Computed properties of Ag2CdZrS4 (I-42m)

Ag2CdZrS4 was built from Cu2CdSnS4 (I-42m) by replacing Cu by Ag, then replacing Sn by Zr.

We optimised the atoms and lattice with plane-wave r2SCAN in our DFT code, keeping the symmetry. For comparison we relaxed it with the hybrid HSE06 (VASP), PBEsol (our DFT code) and the machine-learned potential PET-MAD-S 1.6+D3(BJ).

Computing times, on virtual CPUs of a shared AMD EPYC server
Method | k-points | One run
r2SCAN (our DFT code) | 7×7×7 | 82 s on 1 CPU
PBEsol (our DFT code) | 7×7×7 | 56 s on 1 CPU
MN15-L (VASP) | 7×7×7 | not given
B1WC (VASP) | 4×4×4 | not given
HSE06 (VASP) | 3×3×3 | not given
PET-MAD-S 1.6+D3(BJ) | n/a | under 1 s on 1 CPU
One run is the wall time to compute the 8-atom cell from scratch, at fixed geometry with those k-points, plus any analysis of its bands, orbitals and charges, which differs between methods. Semilocal runs correct the energies, forces and stresses of HSE06 (VASP) for a coarse k-mesh, and a single run's time leaves them out.

The formation energy's elemental references include the S8 molecule. The HSE06 k-mesh is coarse, which can put its gap about 0.1 eV off.

data_Ag2CdZrS4
_symmetry_space_group_name_H-M 'I-42m'
_symmetry_Int_Tables_number 121
_cell_length_a 5.824
_cell_length_b 5.824
_cell_length_c 11.617
_cell_angle_alpha 90
_cell_angle_beta 90
_cell_angle_gamma 90
loop_
_atom_site_label
_atom_site_fract_x
_atom_site_fract_y
_atom_site_fract_z
S1 0.2593 0.2593 0.1206
Ag1 0 0.5 0.25
Cd1 0 0 0
Zr1 0 0 0.5

Zr has 4 S at 2.43 Å; Cd has 4 S at 2.55 Å; Ag has 4 S at 2.55 Å.

At 0 K, r2SCAN finds no imaginary vibration at the zone centre.

Property | r2SCAN | HSE06 | PBEsol | PET-MAD-S 1.6+D3(BJ)
Band gap (eV) | 1.62 | 2.31 | 1.22 | n/a
Formation energy (eV/atom) | −0.871 | −0.822 | −0.692 | −0.883
Volume per atom (Å³) | 24.63 | 24.91 | 23.63 | 24.14
Mean static permittivity | n/a | n/a | 10.8 | n/a
Bulk modulus (GPa) | n/a | n/a | 64 | 61
Harmonic-mean electron mass (m_e) | 0.893 | 0.822 | 0.856 | n/a
Harmonic-mean hole mass (m_e) | 1.52 | 1.39 | 1.46 | n/a

In r2SCAN the gap is indirect; the valence edge is mainly S p and Ag d; the conduction edge is mainly Zr d and Cd s.